Computed properties of Ta5WRu4 (P4/mmm)

The starting structure is a calculated one from the Alexandria database (agm003639527).

How was it computed?
r2SCAN: meta-GGA DFT (our DFT code), gave the structure
HSE06: hybrid DFT (our DFT code), at the r2SCAN geometry
PBEsol: plane-wave DFT (our DFT code), relaxed for itself
PET-OMAD-S: machine-learned potential, relaxed for itself

Computing times, on virtual CPUs of a shared AMD EPYC server
Method | k-points | One run
r2SCAN (our DFT code) | 10×10×2 | 81 s on 1 CPU
r2SCAN (VASP) | 10×10×2 | not given
PBEsol (our DFT code) | 10×10×2 | 45 s on 1 CPU
mBEEF (VASP) | 10×10×2 | not given
r2SCAN+SOC (our DFT code) | 10×10×2 | 54 s on 2 CPUs
HSE06 (our DFT code) | 10×10×2 | 42 s on 6 CPUs
PET-OMAD-S | n/a | under 1 s on 1 CPU
One run is the wall time to compute the 10-atom cell from scratch, at fixed geometry with those k-points, plus any analysis of its bands, orbitals and charges, which differs between methods.

HSE06 tends to make a metal's bands too wide and its moments too large, so a GGA is often nearer to measurement. The density of states is a broadened average over interpolated bands, and can be 20% or more from the value at the Fermi level itself.

Where are the atoms?
The crystal is tetragonal (P4/mmm). Its primitive cell in POSCAR format:
Ta5WRu4
1.0
3.1962 0 0
0 3.1962 0
0 0 15.6046
Ru Ta W
4 5 1
Direct
0.5 0.5 0.0986
0.5 0.5 0.9014
0.5 0.5 0.2941
0.5 0.5 0.7059
0 0 0
0 0 0.197
0 0 0.803
0 0 0.3996
0 0 0.6004
0.5 0.5 0.5

What is known of its stability?
At 0 K, PBEsol finds it unstable against strain.

What does the calculation predict?
Method | Formation energy (eV/atom) | Volume per atom (Å³) | Density of states at E_F (states/eV per atom) | Highest phonon at Γ (cm⁻¹)
r2SCAN | −0.326 | 15.94 | 0.95 | n/a
HSE06 | n/a | n/a | 0.74 | n/a
PBEsol | −0.269 | 15.70 | 1.01 | 200
PET-OMAD-S | −0.293 | 15.70 | n/a | 206

It has no band gap in r2SCAN, and the states at the Fermi level are mainly Ta d and Ru d. It has none in HSE06 either.